Tetragonal Ca3Co4Cd8 from first principles

The starting structure is that of Ca3Pt4Cd8 (Fm-3m), with Pt replaced by Co.

VASP relaxed the atoms and the lattice in PBE, with PBE PAW potentials (Ca_pv, Co, Cd), a 520 eV cutoff, Gaussian smearing of 0.1 eV and 4×4×4 k-points along the computed cell's own vectors. The spins are collinear and spin–orbit coupling is left out, so no moment has an orbital part. An atom's moment is the part within a sphere round it, so the atoms' moments needn't add up to the cell's. In a test, such moments on V to Ni lay typically 0.2 to 0.4 μB from measured ordered moments. In a test, a search of spin orders like the one below ended with antiparallel spins for three in four known antiferromagnets, and with parallel ones for seven in eight ferromagnets.

Computing times, on virtual CPUs of a shared server
Method | k-points | Work | Runs | Total CPU time
PBE (VASP) | 4×4×4 | 1 cell of 30 atoms, relaxed | 6 | 25 h
A total includes any relaxation, mostly from another method's geometry, and further runs for band edges, spin states, other properties or references, whose cells and meshes can differ.

The relaxed crystal lies within 0.1 Å of the higher symmetry Fm-3m. In a test of crystals so near a higher symmetry, about one in twenty had stopped over 1 meV per atom short of its minimum. The PBE formation energy is against the pure elements, each relaxed by the same method, and has no fitted corrections. In a test on known compounds, such values lay typically 0.05 eV per atom from measured enthalpies, and over 0.18 in one case of ten.

Net spin moment of the 30-atom cell: PBE gives 0.01 μB
Formation energy: PBE gives 0.060 eV/atom
Volume: PBE gives 20.21 Å³ per atom

In PBE the state given has antiparallel spins that cancel, and no gap or one of under 0.1 eV. Its spins started with sizes of 2.5 μB on Co. The crystal was first relaxed from a start with parallel spins, and two other patterns of signs were then tried at that geometry. The lower lay 5 meV per atom of Co below the first state, so it was relaxed in its turn and is the one given. The first had antiparallel spins that don't cancel, with a net moment of 4.11 μB for this cell. So small a difference leaves the true order open. The relaxation kept the symmetry of the atoms and their starting spins. Any distortions of under 0.02 Å were then averaged out. The crystal started in the space group Fm-3m and ended in I4/mmm. That change may belong to this one state at 0 K, and need not be seen in a sample.

As the formation energy is positive, the crystal is unstable against its elements in this method.

The crystal is tetragonal, I4/mmm (No. 139), with a = 9.487 Å, c = 13.475 Å. These and the sites are of the conventional cell, and the computed one has 30 atoms.

Element | Site | Position | Spin moment in PBE (μB)
Ca | 8h | 0.2097, 0.2097, 0 | 0.02
Ca | 4e | 0, 0, 0.2074 | 0.00
Co | 8f | 1/4, 1/4, 1/4 | 1.13
Co | 4c | 0, 1/2, 0 | −1.26
Co | 2b | 0, 0, 1/2 | −1.16
Co | 2a | 0, 0, 0 | −0.92
Cd | 16n | 0, 0.2354, 0.3808 | 0.00
Cd | 16n | 0, 0.3296, 0.1647 | 0.00